Relaxed structures: PtZn7

One point defect at a time was put into PtZn7: Zn-on-Pt antisite; C interstitial. The perfect cell has 32 atoms. Its lattice was held, and the atoms relaxed.

PtZn7 (Fm-3m), relaxed in r2SCAN+rVV10:
{"group": "Fm-3m", "cell": {"a": 7.612}, "sites": [["Pt", "4a", 0, 0, 0], ["Zn", "4b", 0, 0, 0.5], ["Zn", "24d", 0, 0.25, 0.25]]}

A neutral Zn-on-Pt antisite in PtZn7 (Fm-3m), 32-atom cell, relaxed in r2SCAN:
{"group": "Pm-3m", "cell": {"a": 7.647}, "sites": [["Pt", "3c", 0, 0.5, 0.5], ["Zn", "1a", 0, 0, 0], ["Zn", "1b", 0.5, 0.5, 0.5], ["Zn", "3d", 0, 0, 0.5], ["Zn", "12i", 0, 0.2496, 0.2496], ["Zn", "12j", 0.2489, 0.2489, 0.5]]}

A neutral Zn-on-Pt antisite in PtZn7 (Fm-3m), 32-atom cell, relaxed in PBEsol:
{"group": "Pm-3m", "cell": {"a": 7.614}, "sites": [["Pt", "3c", 0, 0.5, 0.5], ["Zn", "1a", 0, 0, 0], ["Zn", "1b", 0.5, 0.5, 0.5], ["Zn", "3d", 0, 0, 0.5], ["Zn", "12i", 0, 0.2495, 0.2495], ["Zn", "12j", 0.2491, 0.2491, 0.5]]}

A neutral Zn-on-Pt antisite in PtZn7 (Fm-3m), 32-atom cell, relaxed in r2SCAN+rVV10:
{"group": "Pm-3m", "cell": {"a": 7.612}, "sites": [["Pt", "3c", 0, 0.5, 0.5], ["Zn", "1a", 0, 0, 0], ["Zn", "1b", 0.5, 0.5, 0.5], ["Zn", "3d", 0, 0, 0.5], ["Zn", "12i", 0, 0.2494, 0.2494], ["Zn", "12j", 0.2487, 0.2487, 0.5]]}

A neutral C interstitial in PtZn7 (Fm-3m), 32-atom cell, relaxed in r2SCAN:
{"group": "P-43m", "cell": {"a": 7.647}, "sites": [["C", "1b", 0.5, 0.5, 0.5], ["Pt", "4e", 0.2438, 0.2438, 0.7562], ["Zn", "4e", 0.2424, 0.2424, 0.2424], ["Zn", "6f", 0, 0, 0.248], ["Zn", "6g", 0.2349, 0.5, 0.5], ["Zn", "12h", 0, 0.2485, 0.5]]}

A neutral C interstitial in PtZn7 (Fm-3m), 32-atom cell, relaxed in PBEsol:
{"group": "P-43m", "cell": {"a": 7.614}, "sites": [["C", "1b", 0.5, 0.5, 0.5], ["Pt", "4e", 0.244, 0.244, 0.756], ["Zn", "4e", 0.2434, 0.2434, 0.2434], ["Zn", "6f", 0, 0, 0.2481], ["Zn", "6g", 0.2349, 0.5, 0.5], ["Zn", "12h", 0, 0.2486, 0.5]]}

A neutral C interstitial in PtZn7 (Fm-3m), 32-atom cell, relaxed in r2SCAN+rVV10:
{"group": "P-43m", "cell": {"a": 7.612}, "sites": [["C", "1b", 0.5, 0.5, 0.5], ["Pt", "4e", 0.2445, 0.2445, 0.7555], ["Zn", "4e", 0.2427, 0.2427, 0.2427], ["Zn", "6f", 0, 0, 0.2479], ["Zn", "6g", 0.2343, 0.5, 0.5], ["Zn", "12h", 0, 0.2482, 0.5]]}
